Relaxed structures: WS2

In WS2, one W atom in 8 was replaced by Mg, Mn or Te. All runs used one cell of 24 atoms, in which the atoms and the lattice relaxed.

Mg substituting for W in WS2 (P63/mmc), 1 in 8, spin-polarized, relaxed in r2SCAN+D3(BJ) (our DFT code):
{"group": "P-6m2", "cell": {"a": 6.433, "c": 12.263}, "sites": [["Mg", "1a", 0, 0, 0], ["S", "2g", 0, 0, 0.3742], ["S", "2i", "2/3", "1/3", 0.1221], ["S", "6n", 0, 0.5, 0.3741], ["S", "6n", 0.1719, 0.3438, 0.128], ["W", "1f", "2/3", "1/3", 0.5], ["W", "3j", 0.0127, 0.5064, 0], ["W", "3k", 0.1667, 0.3334, 0.5]]}

Mg substituting for W in WS2 (P63/mmc), 1 in 8, spin-polarized, relaxed in rVV10 (our DFT code):
{"group": "P-6m2", "cell": {"a": 6.526, "c": 12.336}, "sites": [["Mg", "1a", 0, 0, 0], ["S", "2g", 0, 0, 0.373], ["S", "2i", "2/3", "1/3", 0.1235], ["S", "6n", 0.1716, 0.3432, 0.129], ["S", "6n", 0.5, 0, 0.373], ["W", "1f", "2/3", "1/3", 0.5], ["W", "3j", 0.0121, 0.506, 0], ["W", "3k", 0.1667, 0.3334, 0.5]]}

Mg substituting for W in WS2 (P63/mmc), 1 in 8, spin-polarized, relaxed in r2SCAN+rVV10 (our DFT code):
{"group": "P-6m2", "cell": {"a": 6.441, "c": 12.332}, "sites": [["Mg", "1a", 0, 0, 0], ["S", "2g", 0, 0, 0.3747], ["S", "2i", "2/3", "1/3", 0.1216], ["S", "6n", 0, 0.5, 0.3747], ["S", "6n", 0.1719, 0.3439, 0.1275], ["W", "1f", "2/3", "1/3", 0.5], ["W", "3j", 0.0129, 0.5064, 0], ["W", "3k", 0.1667, 0.3334, 0.5]]}

Mn substituting for W in WS2 (P63/mmc), 1 in 8, spin-polarized, relaxed in r2SCAN+D3(BJ) (our DFT code):
{"group": "P-6m2", "cell": {"a": 6.335, "c": 12.337}, "sites": [["Mn", "1a", 0, 0, 0], ["S", "2g", 0, 0, 0.3736], ["S", "2i", "2/3", "1/3", 0.1265], ["S", "6n", 0.0002, 0.5001, 0.3735], ["S", "6n", 0.1611, 0.3221, 0.122], ["W", "1f", "2/3", "1/3", 0.5], ["W", "3j", 0.5009, 0.0017, 0], ["W", "3k", 0.1666, 0.3332, 0.5]]}

Mn substituting for W in WS2 (P63/mmc), 1 in 8, spin-polarized, relaxed in rVV10 (our DFT code):
{"group": "P-6m2", "cell": {"a": 6.422, "c": 12.405}, "sites": [["Mn", "1a", 0, 0, 0], ["S", "2g", 0, 0, 0.3723], ["S", "2i", "2/3", "1/3", 0.128], ["S", "6n", 0.0002, 0.5001, 0.3721], ["S", "6n", 0.1606, 0.3211, 0.1228], ["W", "1f", "2/3", "1/3", 0.5], ["W", "3j", 0.501, 0.0019, 0], ["W", "3k", 0.1666, 0.3332, 0.5]]}

Mn substituting for W in WS2 (P63/mmc), 1 in 8, spin-polarized, relaxed in r2SCAN+rVV10 (our DFT code):
{"group": "P-6m2", "cell": {"a": 6.341, "c": 12.412}, "sites": [["Mn", "1a", 0, 0, 0], ["S", "2g", 0, 0, 0.3742], ["S", "2i", "2/3", "1/3", 0.1259], ["S", "6n", 0.0002, 0.5001, 0.374], ["S", "6n", 0.1611, 0.3222, 0.1214], ["W", "1f", "2/3", "1/3", 0.5], ["W", "3j", 0.5009, 0.0018, 0], ["W", "3k", 0.1666, 0.3332, 0.5]]}

Te substituting for W in WS2 (P63/mmc), 1 in 8, relaxed in r2SCAN+D3(BJ) (our DFT code):
{"group": "P-6m2", "cell": {"a": 6.473, "c": 12.309}, "sites": [["S", "2g", 0, 0, 0.3751], ["S", "2i", "2/3", "1/3", 0.1225], ["S", "6n", 0.177, 0.3539, 0.1292], ["S", "6n", 0.5, 0, 0.3751], ["Te", "1a", 0, 0, 0], ["W", "1f", "2/3", "1/3", 0.5], ["W", "3j", 0.0046, 0.5023, 0], ["W", "3k", 0.1667, 0.3334, 0.5]]}

Te substituting for W in WS2 (P63/mmc), 1 in 8, relaxed in rVV10 (our DFT code):
{"group": "P-6m2", "cell": {"a": 6.576, "c": 12.385}, "sites": [["S", "2g", 0, 0, 0.3741], ["S", "2i", "2/3", "1/3", 0.1235], ["S", "6n", 0.178, 0.356, 0.131], ["S", "6n", 0.5, 0.0001, 0.3741], ["Te", "1a", 0, 0, 0], ["W", "1f", "2/3", "1/3", 0.5], ["W", "3j", 0.0053, 0.5027, 0], ["W", "3k", 0.1667, 0.3333, 0.5]]}

Te substituting for W in WS2 (P63/mmc), 1 in 8, relaxed in LDA (VASP):
{"group": "P-6m2", "cell": {"a": 6.397, "c": 12.034}, "sites": [["S", "2g", 0, 0, 0.3721], ["S", "2i", "2/3", "1/3", 0.1258], ["S", "6n", 0.0001, 0.5, 0.3719], ["S", "6n", 0.178, 0.3559, 0.133], ["Te", "1a", 0, 0, 0], ["W", "1f", "2/3", "1/3", 0.5], ["W", "3j", 0.0039, 0.502, 0], ["W", "3k", 0.1667, 0.3334, 0.5]]}

Te substituting for W in WS2 (P63/mmc), 1 in 8, relaxed in r2SCAN+rVV10 (our DFT code):
{"group": "P-6m2", "cell": {"a": 6.479, "c": 12.385}, "sites": [["S", "2g", 0, 0, 0.3757], ["S", "2i", "2/3", "1/3", 0.1219], ["S", "6n", 0, 0.5, 0.3757], ["S", "6n", 0.177, 0.354, 0.1287], ["Te", "1a", 0, 0, 0], ["W", "1f", "2/3", "1/3", 0.5], ["W", "3j", 0.0046, 0.5023, 0], ["W", "3k", 0.1667, 0.3334, 0.5]]}

Te substituting for W in WS2 (P63/mmc), 1 in 8, relaxed in HSE06+D3(BJ) (our DFT code):
{"group": "P-6m2", "cell": {"a": 6.371, "c": 11.85}, "sites": [["S", "2g", 0, 0, 0.3703], ["S", "2i", "2/3", "1/3", 0.1276], ["S", "6n", 0.1764, 0.3528, 0.1338], ["S", "6n", 0.5, 0, 0.3701], ["Te", "1a", 0, 0, 0], ["W", "1f", "2/3", "1/3", 0.5], ["W", "3j", 0.0032, 0.5016, 0], ["W", "3k", 0.1667, 0.3335, 0.5]]}
